Relaxed structures: HfV2MoO10

In HfV2MoO10, one Hf atom in 4 was replaced by Ga, Zr or In. All runs used one cell of 56 atoms, in which the atoms and the lattice relaxed.

HfV2MoO10 (Pmn21), relaxed in HSE06:
{"group": "Pmn2_1", "cell": {"a": 5.583, "b": 11.928, "c": 7.025}, "sites": [["Hf", "2a", 0, 0.6882, 0.6707], ["Mo", "2a", 0, 0.1906, 0.8517], ["O", "2a", 0, 0.051, 0.961], ["O", "2a", 0, 0.314, 0.6745], ["O", "2a", 0, 0.5366, 0.5339], ["O", "2a", 0, 0.8325, 0.8281], ["O", "4b", 0.2391, 0.2452, 0.9831], ["O", "4b", 0.242, 0.3721, 0.3452], ["O", "4b", 0.2458, 0.8782, 0.157], ["V", "2a", 0, 0.3997, 0.4769], ["V", "2a", 0, 0.9064, 0.0325]]}

HfV2MoO10 (Pmn21), relaxed in PBEsol:
{"group": "Pmn2_1", "cell": {"a": 5.581, "b": 11.951, "c": 7.029}, "sites": [["Hf", "2a", 0, 0.6892, 0.6675], ["Mo", "2a", 0, 0.1901, 0.8477], ["O", "2a", 0, 0.0495, 0.9642], ["O", "2a", 0, 0.3158, 0.677], ["O", "2a", 0, 0.5386, 0.5317], ["O", "2a", 0, 0.8326, 0.8274], ["O", "4b", 0.241, 0.2444, 0.9845], ["O", "4b", 0.2441, 0.3717, 0.3445], ["O", "4b", 0.2499, 0.8776, 0.1588], ["V", "2a", 0, 0.4004, 0.4759], ["V", "2a", 0, 0.9065, 0.033]]}

Ga substituting for Hf in HfV2MoO10 (Pmn21), 1 in 4, spin-polarized, relaxed in HSE06:
56
Lattice="-5.5596 0.0246 -7.0106 5.5596 0.0246 -7.0106 0 -11.8446 0.0419" pbc="T T T"
O -0.083 -11.163 -13.725
Mo -0.156 -9.442 -13.039
O -0.019 -1.93 -12.78
O -0.095 -8.065 -11.75
Hf -0.033 -3.674 -11.695
O -1.406 -10.337 -11.622
O 1.504 -10.327 -11.584
O 0.025 -5.433 -10.667
O -1.452 -2.852 -10.368
O 1.448 -2.879 -10.384
V 0.022 -7.082 -10.299
O -2.78 -0.542 -10.259
O 2.78 -0.565 -10.164
O 1.391 -7.467 -9.478
Mo 2.78 -2.309 -9.418
Mo -2.78 -2.202 -9.431
O -2.78 -9.826 -9.304
O -1.309 -7.415 -9.34
O 2.78 -9.8 -9.168
Ga 2.78 -8.063 -8.311
O 2.78 -3.756 -8.227
O -2.78 -3.684 -8.216
Hf -2.78 -8.136 -8.138
O 1.369 -1.456 -8.082
O 4.191 -1.456 -8.082
O -4.186 -1.38 -8.081
O -1.374 -1.38 -8.081
O 2.78 -6.421 -7.32
O -2.78 -6.336 -7.195
V 0.014 -1.067 -7.204
O 1.398 -8.826 -7.004
O 4.162 -8.826 -7.004
O -4.258 -8.921 -6.853
O -1.301 -8.921 -6.853
V 2.78 -4.838 -6.847
V -2.78 -4.701 -6.82
O 0.083 -11.188 -6.715
Mo 0.156 -9.466 -6.028
O 1.429 -4.5 -5.913
O 4.131 -4.5 -5.913
O -4.131 -4.373 -5.902
O -1.429 -4.373 -5.902
O 0.019 -1.955 -5.769
O 0.095 -8.089 -4.739
Hf 0.033 -3.699 -4.684
O -1.504 -10.352 -4.574
O 1.406 -10.362 -4.611
V 2.78 -10.716 -3.726
O -0.025 -5.458 -3.656
V -2.78 -10.749 -3.525
O -1.448 -2.904 -3.373
O 1.452 -2.876 -3.358
V -0.022 -7.107 -3.288
O -1.391 -7.492 -2.467
O 1.309 -7.44 -2.33
V -0.014 -1.092 -0.194

Ga substituting for Hf in HfV2MoO10 (Pmn21), 1 in 4, spin-polarized, relaxed in PBEsol:
56
Lattice="-5.5591 -0.002 -6.9913 5.5591 -0.002 -6.9913 0 -11.8869 -0.0034" pbc="T T T"
O -0.041 -11.283 -13.732
Mo -0.102 -9.561 -12.974
O -0.027 -1.999 -12.766
O -0.035 -8.11 -11.746
Hf -0.033 -3.736 -11.66
O -1.39 -10.408 -11.616
O 1.403 -10.383 -11.593
O 0.067 -5.477 -10.626
O -1.439 -2.907 -10.37
O 1.433 -2.899 -10.4
V 0.047 -7.145 -10.28
O -2.78 -0.586 -10.266
O 2.78 -0.567 -10.215
O 1.399 -7.553 -9.411
O -1.328 -7.482 -9.364
Mo -2.78 -2.261 -9.399
Mo 2.78 -2.275 -9.437
O -2.78 -9.924 -9.272
O 2.78 -9.833 -9.247
Hf -2.78 -8.201 -8.15
Ga 2.78 -8.164 -8.217
O -2.78 -3.772 -8.232
O 2.78 -3.77 -8.234
O 1.384 -1.456 -8.103
O 4.175 -1.456 -8.103
O -4.159 -1.44 -8.092
O -1.4 -1.44 -8.092
O 2.78 -6.471 -7.309
O -2.78 -6.426 -7.175
V 0.007 -1.097 -7.206
O 1.397 -8.927 -6.968
O 4.162 -8.927 -6.968
O -4.243 -8.982 -6.893
O -1.316 -8.982 -6.893
V 2.78 -4.858 -6.861
V -2.78 -4.773 -6.811
O 0.041 -11.281 -6.741
Mo 0.102 -9.559 -5.983
O 1.419 -4.526 -5.908
O 4.14 -4.526 -5.908
O -4.141 -4.422 -5.9
O -1.418 -4.422 -5.9
O 0.027 -1.997 -5.774
O 0.035 -8.108 -4.755
Hf 0.033 -3.734 -4.669
O -1.403 -10.381 -4.602
O 1.39 -10.406 -4.624
V 2.78 -10.776 -3.732
V -2.78 -10.733 -3.686
O -0.067 -5.475 -3.635
O -1.433 -2.897 -3.409
O 1.439 -2.905 -3.378
V -0.047 -7.143 -3.289
O -1.399 -7.551 -2.42
O 1.328 -7.48 -2.373
V -0.007 -1.095 -0.214

Ga substituting for Hf in HfV2MoO10 (Pmn21), 1 in 4, spin-polarized, relaxed in r2SCAN:
56
Lattice="-5.5665 0.0102 -6.9993 5.5665 0.0102 -6.9993 0 -11.8673 0.0174" pbc="T T T"
O -0.08 -11.22 -13.737
Mo -0.157 -9.488 -13.009
O -0.041 -1.956 -12.759
O -0.109 -8.045 -11.775
Hf -0.043 -3.706 -11.675
O -1.389 -10.36 -11.606
O 1.454 -10.324 -11.588
O 0.031 -5.437 -10.609
O -1.446 -2.879 -10.364
O 1.439 -2.893 -10.401
V 0.024 -7.109 -10.289
O -2.783 -0.564 -10.279
O 2.783 -0.569 -10.225
O 1.406 -7.533 -9.483
Mo 2.783 -2.308 -9.428
Mo -2.783 -2.239 -9.399
O -2.783 -9.903 -9.257
O -1.318 -7.469 -9.331
O 2.783 -9.859 -9.176
Ga 2.783 -8.121 -8.299
O -2.783 -3.756 -8.229
O 2.783 -3.787 -8.242
Hf -2.783 -8.183 -8.125
O 1.385 -1.459 -8.099
O 4.181 -1.459 -8.099
O -4.171 -1.411 -8.075
O -1.395 -1.411 -8.075
O 2.783 -6.47 -7.33
V 0.019 -1.079 -7.202
O -2.783 -6.404 -7.15
O 1.408 -8.868 -7.019
O 4.158 -8.868 -7.019
V 2.783 -4.87 -6.858
O -4.249 -8.963 -6.848
O -1.318 -8.963 -6.848
V -2.783 -4.75 -6.803
O 0.08 -11.231 -6.738
Mo 0.157 -9.499 -6.009
O 1.422 -4.531 -5.913
O 4.145 -4.531 -5.913
O -4.146 -4.397 -5.893
O -1.421 -4.397 -5.893
O 0.041 -1.966 -5.759
O 0.109 -8.055 -4.775
Hf 0.043 -3.716 -4.676
O 1.389 -10.37 -4.606
O -1.454 -10.334 -4.589
V 2.783 -10.748 -3.719
V -2.783 -10.744 -3.598
O -0.031 -5.448 -3.61
O -1.439 -2.903 -3.401
O 1.446 -2.89 -3.365
V -0.024 -7.119 -3.289
O -1.406 -7.543 -2.484
O 1.318 -7.479 -2.331
V -0.019 -1.089 -0.203

Zr substituting for Hf in HfV2MoO10 (Pmn21), 1 in 4, relaxed in HSE06:
56
Lattice="-5.5866 0.0022 -7.0301 5.5866 0.0022 -7.0301 0 -11.9333 0.0037" pbc="T T T"
O 0.002 -11.322 -13.785
Mo 0.003 -9.659 -13.014
O 0.002 -1.993 -12.85
O 0.001 -8.188 -11.765
Hf 0.002 -3.714 -11.744
O -1.421 -10.481 -11.645
O 1.421 -10.483 -11.646
O -0.012 -5.527 -10.792
V -0.007 -7.159 -10.384
O -1.458 -2.924 -10.425
O 1.458 -2.924 -10.425
O -2.793 -0.608 -10.267
O 2.793 -0.607 -10.267
O -1.354 -7.491 -9.454
O 1.347 -7.477 -9.456
Mo -2.793 -2.273 -9.502
Mo 2.793 -2.273 -9.501
O -2.793 -9.93 -9.334
O 2.793 -9.929 -9.339
O -2.793 -3.744 -8.255
O 2.793 -3.744 -8.26
Hf -2.793 -8.212 -8.225
Zr 2.793 -8.201 -8.235
O -4.214 -1.454 -8.133
O -1.372 -1.454 -8.133
O 1.373 -1.455 -8.132
O 4.214 -1.455 -8.132
O -2.793 -6.401 -7.268
O 2.793 -6.394 -7.259
V 0 -1.117 -7.259
O -4.249 -9.006 -6.906
O -1.337 -9.006 -6.906
O 1.331 -9.008 -6.901
O 4.255 -9.008 -6.901
V -2.793 -4.767 -6.867
V 2.793 -4.758 -6.865
O -0.002 -11.325 -6.755
Mo -0.003 -9.661 -5.984
O -4.145 -4.437 -5.941
O -1.442 -4.437 -5.941
O 1.441 -4.426 -5.943
O 4.145 -4.426 -5.943
O -0.002 -1.996 -5.82
O -0.001 -8.191 -4.734
Hf -0.002 -3.716 -4.714
O -1.421 -10.485 -4.616
O 1.421 -10.484 -4.615
O 0.012 -5.529 -3.762
V -2.793 -10.82 -3.743
V 2.793 -10.818 -3.74
V 0.007 -7.161 -3.354
O -1.458 -2.926 -3.395
O 1.458 -2.926 -3.395
O -1.347 -7.479 -2.426
O 1.354 -7.493 -2.424
V 0 -1.119 -0.229

Zr substituting for Hf in HfV2MoO10 (Pmn21), 1 in 4, relaxed in PBEsol:
56
Lattice="-5.5845 0.0025 -7.0358 5.5845 0.0025 -7.0358 0 -11.9592 0.0043" pbc="T T T"
O 0.002 -11.367 -13.817
Mo 0.004 -9.687 -12.995
O 0.004 -1.996 -12.856
O 0.002 -8.186 -11.791
O -1.397 -10.497 -11.667
O 1.397 -10.5 -11.669
Hf 0.003 -3.709 -11.731
O -0.015 -5.514 -10.787
V -0.008 -7.164 -10.385
O -1.446 -2.92 -10.443
O 1.447 -2.919 -10.443
O -2.792 -0.589 -10.296
O 2.792 -0.589 -10.296
O -1.365 -7.511 -9.455
O 1.358 -7.491 -9.46
Mo -2.792 -2.271 -9.482
Mo 2.792 -2.271 -9.48
O -2.792 -9.951 -9.339
O 2.792 -9.952 -9.345
O -2.792 -3.773 -8.278
O 2.792 -3.776 -8.285
Hf -2.792 -8.241 -8.21
Zr 2.792 -8.23 -8.214
O -4.19 -1.464 -8.153
O -1.395 -1.464 -8.153
O 1.396 -1.466 -8.151
O 4.189 -1.466 -8.151
O -2.792 -6.438 -7.258
V -0.001 -1.119 -7.268
O 2.792 -6.429 -7.242
O -4.236 -9.036 -6.921
O -1.349 -9.036 -6.921
O 1.341 -9.039 -6.915
O 4.244 -9.039 -6.915
V -2.792 -4.786 -6.865
V 2.792 -4.774 -6.862
O -0.002 -11.369 -6.782
Mo -0.004 -9.689 -5.959
O -4.154 -4.443 -5.94
O -1.43 -4.443 -5.94
O 1.429 -4.426 -5.943
O 4.155 -4.426 -5.943
O -0.004 -1.998 -5.82
O -0.002 -8.189 -4.755
Hf -0.003 -3.711 -4.696
O -1.397 -10.503 -4.633
O 1.397 -10.5 -4.631
O 0.015 -5.517 -3.751
V -2.792 -10.846 -3.749
V 2.792 -10.842 -3.746
O -1.447 -2.922 -3.407
O 1.446 -2.922 -3.407
V 0.008 -7.167 -3.35
O -1.358 -7.493 -2.424
O 1.365 -7.514 -2.419
V 0.001 -1.121 -0.232

Zr substituting for Hf in HfV2MoO10 (Pmn21), 1 in 4, relaxed in r2SCAN:
56
Lattice="-5.5957 0.0033 -7.0389 5.5957 0.0033 -7.0389 0 -11.963 0.0057" pbc="T T T"
O 0.002 -11.356 -13.828
Mo 0.006 -9.681 -13.015
O 0.006 -1.976 -12.843
O 0.003 -8.175 -11.8
O -1.407 -10.495 -11.66
O 1.406 -10.499 -11.663
Hf 0.003 -3.71 -11.75
O -0.02 -5.511 -10.785
V -0.01 -7.161 -10.394
O -1.451 -2.927 -10.447
O 1.452 -2.927 -10.447
O -2.798 -0.601 -10.302
O 2.798 -0.601 -10.302
O -1.366 -7.516 -9.465
O 1.357 -7.491 -9.47
Mo -2.798 -2.28 -9.502
Mo 2.798 -2.281 -9.498
O -2.798 -9.969 -9.327
O 2.798 -9.97 -9.334
O -2.798 -3.789 -8.29
O 2.798 -3.794 -8.298
Hf -2.798 -8.24 -8.225
Zr 2.798 -8.226 -8.231
O -4.205 -1.472 -8.144
O -1.391 -1.472 -8.144
O 1.392 -1.475 -8.141
O 4.203 -1.475 -8.141
V -0.001 -1.119 -7.265
O -2.798 -6.443 -7.25
O 2.798 -6.433 -7.227
O -4.245 -9.031 -6.921
O -1.35 -9.031 -6.921
O 1.339 -9.034 -6.915
O 4.256 -9.034 -6.915
V -2.798 -4.79 -6.871
V 2.798 -4.776 -6.868
O -0.002 -11.36 -6.789
Mo -0.006 -9.685 -5.976
O 1.434 -4.417 -5.954
O 4.162 -4.417 -5.954
O -4.161 -4.439 -5.949
O -1.435 -4.439 -5.949
O -0.006 -1.98 -5.804
O -0.003 -8.178 -4.761
Hf -0.003 -3.713 -4.711
O -1.406 -10.503 -4.624
O 1.407 -10.499 -4.621
V -2.798 -10.851 -3.745
V 2.798 -10.846 -3.741
O 0.02 -5.514 -3.746
V 0.01 -7.164 -3.355
O -1.452 -2.93 -3.408
O 1.451 -2.93 -3.408
O -1.357 -7.494 -2.431
O 1.366 -7.52 -2.426
V 0.001 -1.123 -0.226

In substituting for Hf in HfV2MoO10 (Pmn21), 1 in 4, spin-polarized, relaxed in HSE06:
56
Lattice="-5.5952 0.0343 -7.0643 5.5952 0.0343 -7.0643 0 -11.938 0.0585" pbc="T T T"
O -0.05 -11.266 -13.813
Mo -0.088 -9.562 -13.089
O 0.023 -1.912 -12.872
O -0.077 -8.193 -11.791
Hf -0.006 -3.648 -11.774
O -1.425 -10.46 -11.69
O 1.509 -10.478 -11.709
O -0.127 -5.469 -10.862
V -0.052 -7.098 -10.415
O -1.463 -2.856 -10.436
O 1.462 -2.894 -10.443
O -2.798 -0.542 -10.283
O 2.798 -0.592 -10.248
O 1.343 -7.339 -9.604
Mo 2.798 -2.328 -9.47
Mo -2.798 -2.218 -9.503
O -2.798 -9.866 -9.384
O -1.331 -7.469 -9.393
O 2.798 -9.93 -9.33
In 2.798 -8.08 -8.314
O 2.798 -3.783 -8.322
O -2.798 -3.692 -8.255
Hf -2.798 -8.186 -8.192
O 1.381 -1.481 -8.128
O 4.214 -1.481 -8.128
O -4.226 -1.403 -8.14
O -1.369 -1.403 -8.14
O -2.798 -6.358 -7.261
V 0.009 -1.089 -7.261
O 2.798 -6.348 -7.167
O 1.333 -8.95 -6.991
O 4.262 -8.95 -6.991
O -4.251 -9.011 -6.866
O -1.344 -9.011 -6.866
V -2.798 -4.722 -6.864
V 2.798 -4.737 -6.846
O 0.05 -11.3 -6.749
Mo 0.088 -9.596 -6.025
O 1.439 -4.334 -5.967
O 4.156 -4.334 -5.967
O -4.148 -4.4 -5.931
O -1.448 -4.4 -5.931
O -0.023 -1.947 -5.808
O 0.077 -8.227 -4.727
Hf 0.006 -3.683 -4.71
O -1.509 -10.512 -4.645
O 1.425 -10.494 -4.626
O 0.127 -5.503 -3.798
V 2.798 -10.816 -3.731
V -2.798 -10.906 -3.602
V 0.052 -7.132 -3.351
O -1.462 -2.928 -3.378
O 1.463 -2.89 -3.371
O -1.343 -7.373 -2.539
O 1.331 -7.503 -2.329
V -0.009 -1.123 -0.196

In substituting for Hf in HfV2MoO10 (Pmn21), 1 in 4, spin-polarized, relaxed in PBEsol:
56
Lattice="-5.5927 0.0148 -7.0557 5.5927 0.0148 -7.0557 0 -11.9866 0.0252" pbc="T T T"
O 0.009 -11.383 -13.836
Mo -0.001 -9.673 -13.023
O 0.012 -1.971 -12.88
O -0.008 -8.229 -11.791
Hf -0.007 -3.707 -11.755
O -1.411 -10.532 -11.702
O 1.402 -10.536 -11.703
O -0.063 -5.503 -10.833
O -1.449 -2.901 -10.457
O 1.444 -2.904 -10.471
V -0.012 -7.155 -10.398
O -2.796 -0.573 -10.298
O 2.796 -0.588 -10.302
O 1.36 -7.425 -9.532
Mo -2.796 -2.264 -9.491
Mo 2.796 -2.279 -9.503
O 2.796 -9.969 -9.4
O -2.796 -9.938 -9.376
O -1.343 -7.521 -9.421
O -2.796 -3.768 -8.292
O 2.796 -3.773 -8.33
Hf -2.796 -8.235 -8.212
In 2.796 -8.213 -8.218
O -4.194 -1.461 -8.166
O -1.399 -1.461 -8.166
O 1.391 -1.469 -8.162
O 4.201 -1.469 -8.162
O -2.796 -6.432 -7.255
V -0.003 -1.109 -7.271
O 2.796 -6.386 -7.198
O -4.223 -9.06 -6.913
O -1.37 -9.06 -6.913
O 1.316 -9.064 -6.93
O 4.277 -9.064 -6.93
V -2.796 -4.778 -6.87
V 2.796 -4.757 -6.877
O -0.009 -11.397 -6.78
Mo 0.001 -9.688 -5.967
O 1.427 -4.371 -5.968
O 4.165 -4.371 -5.968
O -4.156 -4.43 -5.944
O -1.437 -4.43 -5.944
O -0.012 -1.986 -5.825
O 0.008 -8.244 -4.735
Hf 0.007 -3.721 -4.7
O -1.402 -10.551 -4.648
O 1.411 -10.547 -4.646
O 0.063 -5.518 -3.778
V -2.796 -10.889 -3.74
V 2.796 -10.877 -3.74
O -1.444 -2.919 -3.415
O 1.449 -2.916 -3.402
V 0.012 -7.17 -3.342
O -1.36 -7.44 -2.476
O 1.343 -7.536 -2.365
V 0.003 -1.123 -0.215

In substituting for Hf in HfV2MoO10 (Pmn21), 1 in 4, spin-polarized, relaxed in r2SCAN:
56
Lattice="-5.6014 0.0296 -7.0587 5.6014 0.0296 -7.0587 0 -11.9609 0.0504" pbc="T T T"
O -0.051 -11.306 -13.852
Mo -0.08 -9.604 -13.057
O 0.04 -1.894 -12.833
O -0.062 -8.196 -11.785
Hf -0.015 -3.652 -11.765
O -1.411 -10.491 -11.695
O 1.451 -10.518 -11.714
O -0.16 -5.466 -10.849
O 1.452 -2.888 -10.464
V -0.051 -7.104 -10.398
O -1.456 -2.873 -10.437
O -2.801 -0.551 -10.302
O 2.801 -0.574 -10.246
O 1.361 -7.319 -9.579
Mo 2.801 -2.319 -9.476
Mo -2.801 -2.247 -9.476
O -2.801 -9.917 -9.36
O 2.801 -9.911 -9.379
O -1.334 -7.507 -9.372
O 2.801 -3.85 -8.38
In 2.801 -8.094 -8.286
O -2.801 -3.756 -8.273
Hf -2.801 -8.225 -8.174
O 1.396 -1.522 -8.113
O 4.205 -1.522 -8.113
O -4.207 -1.434 -8.138
O -1.394 -1.434 -8.138
V 0.005 -1.102 -7.255
O -2.801 -6.418 -7.217
O 2.801 -6.383 -7.103
O 1.335 -8.978 -6.985
O 4.266 -8.978 -6.985
O -4.238 -9.046 -6.862
O -1.364 -9.046 -6.862
V 2.801 -4.739 -6.866
O 0.051 -11.335 -6.793
V -2.801 -4.762 -6.848
Mo 0.08 -9.634 -5.999
O 1.43 -4.29 -6
O 4.171 -4.29 -6
O -4.162 -4.416 -5.923
O -1.439 -4.416 -5.923
O -0.04 -1.923 -5.775
O -1.451 -10.548 -4.656
O 0.062 -8.226 -4.727
Hf 0.015 -3.682 -4.706
O 1.411 -10.521 -4.636
O 0.16 -5.495 -3.79
V -2.801 -10.902 -3.669
V 2.801 -10.855 -3.727
O -1.452 -2.917 -3.405
O 1.456 -2.903 -3.379
V 0.051 -7.134 -3.34
O -1.361 -7.349 -2.521
O 1.334 -7.536 -2.313
V -0.005 -1.131 -0.196
